Relaxed structures: AgZn2GaSe4

In AgZn2GaSe4, one Se atom in 16 was replaced by P or Cl. All runs used one cell of 32 atoms, in which the atoms and the lattice relaxed.

P substituting for Se in AgZn2GaSe4 (I-42m), 1 in 16, relaxed in r2SCAN:
32
Lattice="5.7631 -5.7631 -0.0191 -5.8076 -5.8076 0 5.8042 0.0035 -11.268" pbc="T T T"
Ga 2.877 -8.685 -11.269
Ag 5.79 -5.79 -11.274
Ag -0.003 -5.805 -11.242
Ga 2.907 -2.907 -11.24
Se 4.234 -7.305 -9.83
Se 1.543 -4.279 -9.795
Se 7.305 -4.234 -9.83
Se 4.279 -1.543 -9.795
Zn 5.761 -8.671 -8.476
Zn 8.671 -5.761 -8.476
Zn 2.816 -5.873 -8.359
Zn 5.873 -2.816 -8.359
Se 4.403 -10.211 -7.103
P 1.348 -7.155 -7.101
Se 7.14 -7.14 -7.108
Se 4.424 -4.424 -7.141
Ag 2.793 -8.601 -5.761
Ga 0.074 -5.881 -5.653
Ga 5.765 -5.765 -5.677
Ag 2.924 -2.924 -5.631
Se 1.321 -10.188 -4.227
Se -1.39 -7.145 -4.183
Se 4.381 -7.129 -4.227
Se 1.337 -4.418 -4.183
Zn -0.042 -8.677 -2.828
Zn -2.913 -5.788 -2.823
Zn 2.869 -5.766 -2.828
Zn -0.02 -2.895 -2.823
Se 1.513 -7.321 -1.472
Se -1.55 -4.258 -1.46
Se 4.242 -4.242 -1.466
Se 1.518 -1.518 -1.472

P substituting for Se in AgZn2GaSe4 (I-42m), 1 in 16, relaxed in PBEsol:
32
Lattice="5.7049 -5.7049 -0.0114 -5.7411 -5.7411 0 5.734 0.0071 -11.2802" pbc="T T T"
Ga 2.846 -8.587 -11.277
Ag -0.008 -5.733 -11.25
Ga 2.865 -2.865 -11.259
Se 4.205 -7.204 -9.837
Se 1.507 -4.24 -9.807
Se 7.204 -4.205 -9.837
Se 4.24 -1.507 -9.807
Zn 5.694 -8.577 -8.473
Zn 8.577 -5.694 -8.473
Zn 2.781 -5.804 -8.377
Zn 5.804 -2.781 -8.377
Se 4.336 -10.077 -7.09
P 1.36 -7.101 -7.108
Se 7.08 -7.08 -7.105
Se 4.356 -4.356 -7.141
Ag 2.764 -8.505 -5.74
Ga 0.08 -5.821 -5.673
Ga 5.701 -5.701 -5.676
Ag 2.887 -2.887 -5.635
Se 1.332 -10.066 -4.222
Se -1.386 -7.08 -4.193
Se 4.325 -7.073 -4.222
Se 1.339 -4.355 -4.193
Zn -0.038 -8.583 -2.831
Zn -2.88 -5.726 -2.824
Zn 2.842 -5.703 -2.831
Zn -0.015 -2.861 -2.824
Se 1.482 -7.223 -1.47
Se -1.515 -4.226 -1.457
Se 4.216 -4.216 -1.458
Se 1.486 -1.486 -1.461
Ag -0.012 -5.729 -0.005

Cl substituting for Se in AgZn2GaSe4 (I-42m), 1 in 16, relaxed in r2SCAN:
32
Lattice="5.8059 -5.8059 -0.0802 -5.8118 -5.8118 0 5.8869 -0.0751 -11.444" pbc="T T T"
Ga 8.777 -8.777 -11.516
Ag 0.067 -5.879 -11.349
Se 4.404 -7.441 -10.074
Se 7.441 -4.404 -10.074
Se 1.615 -4.319 -9.936
Se 4.319 -1.615 -9.936
Zn 3.106 -5.864 -8.767
Zn 5.864 -3.106 -8.767
Zn 5.877 -8.777 -8.605
Zn 8.777 -5.877 -8.605
Cl 1.555 -7.367 -7.603
Se 4.537 -10.349 -7.291
Se 7.203 -7.203 -7.239
Se 4.476 -4.476 -7.249
Ga 5.836 -5.836 -5.773
Ag 3.075 -8.887 -5.721
Ag 2.962 -2.962 -5.721
Ga 0.096 -5.907 -5.606
Se 1.322 -10.21 -4.32
Se 4.398 -7.134 -4.32
Se -1.463 -7.177 -4.17
Se 1.365 -4.348 -4.17
Zn -0.062 -8.705 -2.886
Zn 2.893 -5.75 -2.886
Zn -2.971 -5.782 -2.827
Zn -0.03 -2.841 -2.827
Se 1.551 -7.362 -1.567
Se 4.279 -4.279 -1.478
Se -1.571 -4.241 -1.484
Se 1.492 -1.492 -1.423
Ag 0.009 -5.821 -0.14
Ga 2.897 -2.897 -0.056

Cl substituting for Se in AgZn2GaSe4 (I-42m), 1 in 16, relaxed in PBEsol:
32
Lattice="5.7585 -5.7585 -0.0614 -5.7664 -5.7664 0 5.8218 -0.0554 -11.3828" pbc="T T T"
Ga 2.937 -2.937 -11.374
Ag 0.053 -5.819 -11.306
Se 4.355 -7.346 -10.006
Se 7.346 -4.355 -10.006
Se 1.567 -4.29 -9.886
Se 4.29 -1.567 -9.886
Zn 3.056 -5.796 -8.69
Zn 5.796 -3.056 -8.69
Zn 5.812 -8.686 -8.553
Zn 8.686 -5.812 -8.553
Cl 1.512 -7.278 -7.484
Se 4.46 -10.226 -7.239
Se 7.149 -7.149 -7.188
Se 4.407 -4.407 -7.182
Ag 3.032 -8.799 -5.673
Ga 5.781 -5.781 -5.727
Ag 2.912 -2.912 -5.683
Ga 0.074 -5.841 -5.606
Se 1.328 -10.114 -4.283
Se 4.347 -7.094 -4.283
Se -1.449 -7.139 -4.165
Se 1.373 -4.317 -4.165
Zn -0.055 -8.637 -2.857
Zn 2.87 -5.712 -2.857
Zn -2.937 -5.739 -2.823
Zn -0.027 -2.829 -2.823
Se 1.521 -7.287 -1.532
Se 4.261 -4.261 -1.457
Se -1.536 -4.231 -1.477
Se 1.469 -1.469 -1.428
Ag 0.005 -5.772 -0.109
Ga 2.869 -2.869 -0.051
